Relaxed structures: VN

The amount of C in VN was varied, by putting it in place of one N atom in cells of 36, 16 and 8 atoms. In each cell the atoms and the lattice relaxed.

C substituting for N in VN (P-6m2), 5.56% C, relaxed in PBE (Quantum ESPRESSO):
{"group": "R3m", "cell": {"a": 8.233, "c": 15.878}, "sites": [["C", "3a", 0, 0, 0.8889], ["N", "3a", 0, 0, 0.0561], ["N", "3a", 0, 0, 0.2223], ["N", "3a", 0, 0, 0.3888], ["N", "3a", 0, 0, 0.5555], ["N", "3a", 0, 0, 0.7218], ["N", "18c", 0, 0.3337, 0.7222], ["N", "18c", 0.0005, 0.3335, 0.2222], ["V", "9b", 0.2219, 0.4438, 0.4722], ["V", "9b", 0.222, 0.4441, 0.6389], ["V", "9b", 0.2221, 0.1111, 0.139], ["V", "9b", 0.2221, 0.4443, 0.9722], ["V", "9b", 0.2222, 0.1111, 0.4722], ["V", "9b", 0.2222, 0.1111, 0.6389]]}

C substituting for N in VN (P-6m2), 12.5% C, relaxed in PBE (Quantum ESPRESSO):
{"group": "P-6m2", "cell": {"a": 5.502, "c": 5.292}, "sites": [["C", "1c", "1/3", "2/3", 0], ["N", "1d", "1/3", "2/3", 0.5], ["N", "3j", 0.3324, 0.1662, 0], ["N", "3k", 0.3355, 0.1678, 0.5], ["V", "2i", "2/3", "1/3", 0.2502], ["V", "6n", 0.1666, 0.3333, 0.2498]]}

C substituting for N in VN (P-6m2), 25% C, relaxed in PBE (Quantum ESPRESSO):
8
Lattice="-2.7643 0 -2.6459 2.7643 0 -2.6459 0 -4.7859 -2.6459" pbc="T T T"
N 0 -3.196 -5.292
V -1.382 -3.988 -3.969
V 1.382 -3.988 -3.969
V 0 -1.596 -3.966
C 0 -3.18 -2.646
N -1.367 -0.8 -2.646
N 1.367 -0.8 -2.646
V 0 -1.596 -1.326
